Relaxed structures: CeO2

Films of CeO2 were cut with (110), (111) or (311) faces. Each has the bulk's composition, and bare surfaces. The in-plane lattice was held at the bulk's, and all atoms relaxed.

CeO2 (Fm-3m), relaxed in r2SCAN+D4:
{"group": "Fm-3m", "cell": {"a": 5.426}, "sites": [["Ce", "4a", 0, 0, 0], ["O", "8c", 0.25, 0.25, 0.25]]}

The (110) surface of CeO2 (Fm-3m), 9.5 Å film, relaxed in HSE06:
15
Lattice="3.8146 0 0 0 5.3946 0 0 0 20.6337" pbc="T T F"
O 0 1.421 6.543
O 0 3.974 6.543
Ce 1.907 2.697 6.671
Ce 0 0 8.319
O 1.907 1.357 8.401
O 1.907 4.038 8.401
O 0 1.357 10.317
Ce 1.907 2.697 10.317
O 0 4.037 10.317
O 1.907 1.357 12.233
O 1.907 4.038 12.233
Ce 0 0 12.314
Ce 1.907 2.697 13.963
O 0 1.421 14.091
O 0 3.974 14.091

The (110) surface of CeO2 (Fm-3m), 9.5 Å film, relaxed in PBEsol:
15
Lattice="3.817 0 0 0 5.398 0 0 0 20.6337" pbc="T T F"
O 0 1.421 6.538
O 0 3.977 6.538
Ce 1.908 2.699 6.657
Ce 0 0 8.333
O 1.908 1.356 8.404
O 1.908 4.042 8.404
O 0 1.354 10.317
Ce 1.908 2.699 10.317
O 0 4.044 10.317
O 1.908 1.356 12.229
O 1.908 4.042 12.229
Ce 0 0 12.301
Ce 1.908 2.699 13.977
O 0 1.421 14.096
O 0 3.977 14.096

The (110) surface of CeO2 (Fm-3m), 9.5 Å film, relaxed in r2SCAN:
15
Lattice="3.8449 0 0 0 5.4375 0 0 0 20.6337" pbc="T T F"
O 0 1.432 6.512
O 0 4.005 6.512
Ce 1.922 2.719 6.635
Ce 0 0 8.313
O 1.922 1.367 8.389
O 1.922 4.07 8.389
O 0 1.366 10.317
Ce 1.922 2.719 10.317
O 0 4.072 10.317
O 1.922 1.367 12.245
O 1.922 4.07 12.245
Ce 0 0 12.32
Ce 1.922 2.719 13.999
O 0 1.432 14.122
O 0 4.005 14.122

The (110) surface of CeO2 (Fm-3m), 9.5 Å film, relaxed in r2SCAN+D4:
15
Lattice="3.8371 0 0 0 5.4264 0 0 0 20.6337" pbc="T T F"
O 0 1.428 6.514
O 0 3.999 6.514
Ce 1.919 2.713 6.635
Ce 0 0 8.318
O 1.919 1.365 8.392
O 1.919 4.062 8.392
O 0 1.362 10.317
Ce 1.919 2.713 10.317
O 0 4.064 10.317
O 1.919 1.365 12.242
O 1.919 4.062 12.242
Ce 0 0 12.316
Ce 1.919 2.713 13.998
O 0 1.428 14.12
O 0 3.999 14.12

The (111) surface of CeO2 (Fm-3m), 9.3 Å film, relaxed in HSE06:
9
Lattice="3.8146 0 0 -1.9073 3.3035 0 0 0 20.7911" pbc="T T F"
O 0 0 6.555
Ce 0 2.202 7.31
O 1.907 1.101 8.095
O 0 2.202 9.603
Ce 1.907 1.101 10.396
O 0 0 11.188
O 1.907 1.101 12.696
Ce 0 0 13.481
O 0 2.202 14.236

The (111) surface of CeO2 (Fm-3m), 9.3 Å film, relaxed in r2SCAN:
9
Lattice="3.8449 0 0 -1.9224 3.3298 0 0 0 20.7911" pbc="T T F"
O 0 0 6.523
Ce 0 2.22 7.281
O 1.922 1.11 8.071
O 0 2.22 9.598
Ce 1.922 1.11 10.396
O 0 0 11.194
O 1.922 1.11 12.72
Ce 0 0 13.51
O 0 2.22 14.268

The (111) surface of CeO2 (Fm-3m), 9.3 Å film, relaxed in r2SCAN+D4:
9
Lattice="3.8371 0 0 -1.9185 3.323 0 0 0 20.7911" pbc="T T F"
O 0 0 6.522
Ce 0 2.215 7.283
O 1.919 1.108 8.073
O 0 2.215 9.598
Ce 1.919 1.108 10.396
O 0 0 11.193
O 1.919 1.108 12.718
Ce 0 0 13.509
O 0 2.215 14.269

The (311) surface of CeO2 (Fm-3m), 9.8 Å film, relaxed in HSE06:
18
Lattice="3.8146 0 0 -1.9073 6.3258 0 0 0 21.9513" pbc="T T F"
O 0 5.425 6.636
Ce 0 3.503 7.138
O 0 1.298 7.391
O 1.907 3.02 8.004
Ce 1.907 0.534 8.376
O 0 4.534 9.118
O 1.907 6.29 9.716
Ce 1.907 4.046 10.294
O 1.907 1.772 10.408
O 0 3.404 11.544
Ce 0 1.13 11.657
O 1.907 5.211 12.235
O 1.907 0.642 12.834
Ce 0 4.641 13.575
O 0 2.155 13.947
O 1.907 3.877 14.56
Ce 1.907 1.673 14.814
O 0 6.076 15.315

The (311) surface of CeO2 (Fm-3m), 9.8 Å film, relaxed in PBEsol:
18
Lattice="3.817 0 0 -1.9085 6.3298 0 0 0 21.9513" pbc="T T F"
O 0 5.457 6.641
Ce 0 3.499 7.136
O 0 1.312 7.376
O 1.908 3.015 8.03
Ce 1.908 0.532 8.383
O 0 4.538 9.1
O 1.908 6.291 9.708
Ce 1.908 4.045 10.284
O 1.908 1.76 10.428
O 0 3.419 11.523
Ce 0 1.134 11.668
O 1.908 5.217 12.244
O 1.908 0.641 12.851
Ce 0 4.647 13.568
O 0 2.164 13.921
O 1.908 3.867 14.576
Ce 1.908 1.68 14.816
O 0 6.052 15.31

The (311) surface of CeO2 (Fm-3m), 9.8 Å film, relaxed in r2SCAN:
18
Lattice="3.8449 0 0 -1.9224 6.376 0 0 0 21.9513" pbc="T T F"
O 0 5.493 6.616
Ce 0 3.526 7.109
O 0 1.321 7.359
O 1.922 3.049 7.986
Ce 1.922 0.535 8.359
O 0 4.561 9.098
O 1.922 6.334 9.701
Ce 1.922 4.076 10.284
O 1.922 1.781 10.407
O 0 3.436 11.544
Ce 0 1.14 11.668
O 1.922 5.259 12.25
O 1.922 0.656 12.853
Ce 0 4.682 13.592
O 0 2.168 13.966
O 1.922 3.896 14.593
Ce 1.922 1.69 14.842
O 0 6.1 15.335

The (311) surface of CeO2 (Fm-3m), 9.8 Å film, relaxed in r2SCAN+D4:
18
Lattice="3.8371 0 0 -1.9185 6.3631 0 0 0 21.9513" pbc="T T F"
O 0 5.481 6.617
Ce 0 3.518 7.109
O 0 1.315 7.36
O 1.919 3.04 7.993
Ce 1.919 0.533 8.365
O 0 4.554 9.098
O 1.919 6.322 9.703
Ce 1.919 4.067 10.283
O 1.919 1.775 10.411
O 0 3.431 11.541
Ce 0 1.139 11.669
O 1.919 5.247 12.249
O 1.919 0.653 12.854
Ce 0 4.673 13.586
O 0 2.166 13.958
O 1.919 3.891 14.591
Ce 1.919 1.688 14.842
O 0 6.089 15.334
